Relaxed structures: PdO2

Biaxial strain was applied to PdO2 in the (0001) plane. Positive strain is tensile. The atoms and the rest of the lattice relaxed, so that the only stress is the imposed one.

PdO2 (P63mc), relaxed in rev-vdW-DF2 (VASP):
{"group": "P6_3mc", "cell": {"a": 3.077, "c": 8.457}, "sites": [["O", "2a", 0, 0, 0.1149], ["O", "2b", "1/3", "2/3", 0.3851], ["Pd", "2b", "1/3", "2/3", 0]]}

PdO2 (P63mc), +0.5% biaxial strain in the (0001) plane, relaxed in r2SCAN+D3(BJ) (VASP):
{"group": "P6_3mc", "cell": {"a": 3.071, "c": 8.357}, "sites": [["O", "2a", 0, 0, 0.1147], ["O", "2b", "1/3", "2/3", 0.3853], ["Pd", "2b", "1/3", "2/3", 0]]}

PdO2 (P63mc), +0.5% biaxial strain in the (0001) plane, relaxed in rev-vdW-DF2 (VASP):
{"group": "P6_3mc", "cell": {"a": 3.093, "c": 8.402}, "sites": [["O", "2a", 0, 0, 0.1146], ["O", "2b", "1/3", "2/3", 0.3854], ["Pd", "2b", "1/3", "2/3", 0]]}

PdO2 (P63mc), +1% biaxial strain in the (0001) plane, relaxed in r2SCAN+D3(BJ) (VASP):
{"group": "P6_3mc", "cell": {"a": 3.087, "c": 8.3}, "sites": [["O", "2a", 0, 0, 0.1144], ["O", "2b", "1/3", "2/3", 0.3856], ["Pd", "2b", "1/3", "2/3", 0]]}

PdO2 (P63mc), +1% biaxial strain in the (0001) plane, relaxed in rev-vdW-DF2 (VASP):
{"group": "P6_3mc", "cell": {"a": 3.108, "c": 8.348}, "sites": [["O", "2a", 0, 0, 0.1143], ["O", "2b", "1/3", "2/3", 0.3857], ["Pd", "2b", "1/3", "2/3", 0]]}

PdO2 (P63mc), +1.5% biaxial strain in the (0001) plane, relaxed in r2SCAN+D3(BJ) (VASP):
{"group": "P6_3mc", "cell": {"a": 3.102, "c": 8.246}, "sites": [["O", "2a", 0, 0, 0.1141], ["O", "2b", "1/3", "2/3", 0.3859], ["Pd", "2b", "1/3", "2/3", 0]]}

PdO2 (P63mc), +1.5% biaxial strain in the (0001) plane, relaxed in rev-vdW-DF2 (VASP):
{"group": "P6_3mc", "cell": {"a": 3.124, "c": 8.292}, "sites": [["O", "2a", 0, 0, 0.114], ["O", "2b", "1/3", "2/3", 0.386], ["Pd", "2b", "1/3", "2/3", 0]]}

PdO2 (P63mc), +1.5% biaxial strain in the (0001) plane, other dimensions held, relaxed in r2SCAN+D3(BJ) (VASP):
{"group": "P6_3mc", "cell": {"a": 3.102, "c": 8.411}, "sites": [["O", "2a", 0, 0, 0.1122], ["O", "2b", "1/3", "2/3", 0.3878], ["Pd", "2b", "1/3", "2/3", 0]]}

PdO2 (P63mc), +1.5% biaxial strain in the (0001) plane, other dimensions held, relaxed in rev-vdW-DF2 (VASP):
{"group": "P6_3mc", "cell": {"a": 3.124, "c": 8.457}, "sites": [["O", "2a", 0, 0, 0.112], ["O", "2b", "1/3", "2/3", 0.388], ["Pd", "2b", "1/3", "2/3", 0]]}
